Relaxed structures: ZrTaSiGe

Hydrostatic pressure was applied to ZrTaSiGe. The atoms and the lattice relaxed at each pressure.

ZrTaSiGe (Pmmm), at 4 GPa, relaxed in PBE (GPAW):
{"group": "Pmmm", "cell": {"a": 3.757, "b": 4.807, "c": 7.566}, "sites": [["Ge", "2t", 0.5, 0.5, 0.253], ["Si", "2q", 0, 0, 0.2458], ["Ta", "1b", 0.5, 0, 0], ["Ta", "1g", 0, 0.5, 0.5], ["Zr", "1d", 0.5, 0, 0.5], ["Zr", "1e", 0, 0.5, 0]]}

ZrTaSiGe (Pmmm), at 8 GPa, relaxed in PBE (GPAW):
{"group": "Pmmm", "cell": {"a": 3.737, "b": 4.743, "c": 7.516}, "sites": [["Ge", "2t", 0.5, 0.5, 0.2526], ["Si", "2q", 0, 0, 0.2462], ["Ta", "1b", 0.5, 0, 0], ["Ta", "1g", 0, 0.5, 0.5], ["Zr", "1d", 0.5, 0, 0.5], ["Zr", "1e", 0, 0.5, 0]]}

ZrTaSiGe (Pmmm), at 12 GPa, relaxed in PBE (GPAW):
{"group": "Pmmm", "cell": {"a": 3.719, "b": 4.685, "c": 7.472}, "sites": [["Ge", "2t", 0.5, 0.5, 0.2523], ["Si", "2q", 0, 0, 0.2466], ["Ta", "1b", 0.5, 0, 0], ["Ta", "1g", 0, 0.5, 0.5], ["Zr", "1d", 0.5, 0, 0.5], ["Zr", "1e", 0, 0.5, 0]]}
